Relaxed structures: ZrHfS3Se

In ZrHfS3Se, one Se atom in 4 was replaced by Cl, As or Bi. All runs used one cell of 24 atoms, in which the atoms and the lattice relaxed.

ZrHfS3Se (P3m1), relaxed in PBE+D3(BJ) (VASP):
{"group": "P3m1", "cell": {"a": 3.646, "c": 11.797}, "sites": [["Hf", "1b", "1/3", "2/3", 0.3781], ["S", "1a", 0, 0, 0.4995], ["S", "1b", "1/3", "2/3", 0.7443], ["S", "1c", "2/3", "1/3", 0.2567], ["Se", "1a", 0, 0, 0.0063], ["Zr", "1c", "2/3", "1/3", 0.865]]}

Cl substituting for Se in ZrHfS3Se (P3m1), 1 in 4, relaxed in PBE+D3(BJ) (VASP):
{"group": "P3m1", "cell": {"a": 7.248, "c": 11.815}, "sites": [["Cl", "1a", 0, 0, 0.0003], ["Hf", "1c", "2/3", "1/3", 0.6218], ["Hf", "3d", 0.1666, 0.3333, 0.6216], ["S", "1a", 0, 0, 0.4997], ["S", "1b", "1/3", "2/3", 0.7438], ["S", "1c", "2/3", "1/3", 0.2585], ["S", "3d", 0.1648, 0.3297, 0.2555], ["S", "3d", 0.3333, 0.1667, 0.744], ["S", "3d", 0.5001, 0.0001, 0.4998], ["Se", "3d", 0.5007, 0.0014, 0.9916], ["Zr", "1b", "1/3", "2/3", 0.1348], ["Zr", "3d", 0.34, 0.17, 0.1346]]}

As substituting for Se in ZrHfS3Se (P3m1), 1 in 4, relaxed in PBE+D3(BJ) (VASP):
{"group": "P3m1", "cell": {"a": 7.243, "c": 11.871}, "sites": [["As", "1a", 0, 0, 0.9868], ["Hf", "1c", "2/3", "1/3", 0.6235], ["Hf", "3d", 0.1667, 0.3335, 0.6215], ["S", "1a", 0, 0, 0.5], ["S", "1b", "1/3", "2/3", 0.7432], ["S", "1c", "2/3", "1/3", 0.2569], ["S", "3d", 0.1681, 0.3363, 0.2569], ["S", "3d", 0.332, 0.166, 0.7438], ["S", "3d", 0.5005, 0.0009, 0.5005], ["Se", "3d", 0.5001, 0.0002, 0.992], ["Zr", "1b", "1/3", "2/3", 0.134], ["Zr", "3d", 0.3312, 0.1656, 0.1372]]}

Bi substituting for Se in ZrHfS3Se (P3m1), 1 in 4, relaxed in PBE+D3(BJ) (VASP):
{"group": "P3m1", "cell": {"a": 7.22, "c": 12.14}, "sites": [["Bi", "1a", 0, 0, 0.9615], ["Hf", "1c", "2/3", "1/3", 0.6203], ["Hf", "3d", 0.1671, 0.3342, 0.6172], ["S", "1a", 0, 0, 0.4989], ["S", "1b", "1/3", "2/3", 0.738], ["S", "1c", "2/3", "1/3", 0.2663], ["S", "3d", 0.1681, 0.3363, 0.2597], ["S", "3d", 0.3319, 0.1659, 0.7381], ["S", "3d", 0.5006, 0.0012, 0.4988], ["Se", "3d", 0.501, 0.002, 0.9988], ["Zr", "1b", "1/3", "2/3", 0.1364], ["Zr", "3d", 0.3388, 0.1694, 0.147]]}
